Relaxed structures: SiC

In SiC, one C atom in 20 (site 1 of 5) was replaced by B, N or Ge. All runs used one cell of 40 atoms, in which the atoms and the lattice relaxed.

B substituting for C (site 1 of 5) in SiC (R3m), 1 in 20, relaxed in PBEsol (VASP):
{"group": "R3m", "cell": {"a": 6.172, "c": 38.06}, "sites": [["B", "3a", 0, 0, 0.6324], ["C", "3a", 0, 0, 0.1008], ["C", "3a", 0, 0, 0.3666], ["C", "3a", 0, 0, 0.4998], ["C", "3a", 0, 0, 0.9], ["C", "9b", 0.0003, 0.5002, 0.1001], ["C", "9b", 0.0011, 0.5006, 0.4996], ["C", "9b", 0.0029, 0.5015, 0.8992], ["C", "9b", 0.1671, 0.3342, 0.9665], ["C", "9b", 0.1682, 0.3364, 0.7008], ["Si", "3a", 0, 0, 0.0513], ["Si", "3a", 0, 0, 0.3168], ["Si", "3a", 0, 0, 0.45], ["Si", "3a", 0, 0, 0.5817], ["Si", "3a", 0, 0, 0.8499], ["Si", "9b", 0.0004, 0.5002, 0.0503], ["Si", "9b", 0.0008, 0.5004, 0.4501], ["Si", "9b", 0.0014, 0.5007, 0.8495], ["Si", "9b", 0.1669, 0.3338, 0.9164], ["Si", "9b", 0.17, 0.3399, 0.6512]]}

N substituting for C (site 1 of 5) in SiC (R3m), 1 in 20, relaxed in PBEsol (VASP):
{"group": "R3m", "cell": {"a": 6.153, "c": 37.685}, "sites": [["C", "3a", 0, 0, 0.0998], ["C", "3a", 0, 0, 0.5], ["C", "3a", 0, 0, 0.6335], ["C", "3a", 0, 0, 0.9004], ["C", "9b", 0.0001, 0.5, 0.8999], ["C", "9b", 0.0005, 0.5002, 0.4999], ["C", "9b", 0.0013, 0.5007, 0.3668], ["C", "9b", 0.0014, 0.5007, 0.0994], ["C", "9b", 0.1679, 0.3358, 0.967], ["N", "3a", 0, 0, 0.3666], ["Si", "3a", 0, 0, 0.15], ["Si", "3a", 0, 0, 0.4167], ["Si", "3a", 0, 0, 0.5502], ["Si", "3a", 0, 0, 0.6834], ["Si", "3a", 0, 0, 0.9509], ["Si", "9b", 0, 0.5, 0.4166], ["Si", "9b", 0.0004, 0.5002, 0.5502], ["Si", "9b", 0.0007, 0.5004, 0.1499], ["Si", "9b", 0.0075, 0.5037, 0.6831], ["Si", "9b", 0.1667, 0.3335, 0.2835]]}

Ge substituting for C (site 1 of 5) in SiC (R3m), 1 in 20, relaxed in PBEsol (VASP):
{"group": "R3m", "cell": {"a": 6.241, "c": 38.318}, "sites": [["C", "3a", 0, 0, 0.0999], ["C", "3a", 0, 0, 0.5002], ["C", "3a", 0, 0, 0.6333], ["C", "3a", 0, 0, 0.8979], ["C", "9b", 0.0006, 0.5003, 0.3665], ["C", "9b", 0.0073, 0.5037, 0.6312], ["C", "9b", 0.167, 0.334, 0.2332], ["C", "9b", 0.1681, 0.3362, 0.8341], ["C", "9b", 0.1706, 0.3412, 0.4353], ["Ge", "3a", 0, 0, 0.368], ["Si", "3a", 0, 0, 0.1501], ["Si", "3a", 0, 0, 0.4249], ["Si", "3a", 0, 0, 0.55], ["Si", "3a", 0, 0, 0.6831], ["Si", "3a", 0, 0, 0.9468], ["Si", "9b", 0.0349, 0.5174, 0.6805], ["Si", "9b", 0.1669, 0.3337, 0.7502], ["Si", "9b", 0.1671, 0.3343, 0.283], ["Si", "9b", 0.1677, 0.3353, 0.8833], ["Si", "9b", 0.1692, 0.3384, 0.4847]]}
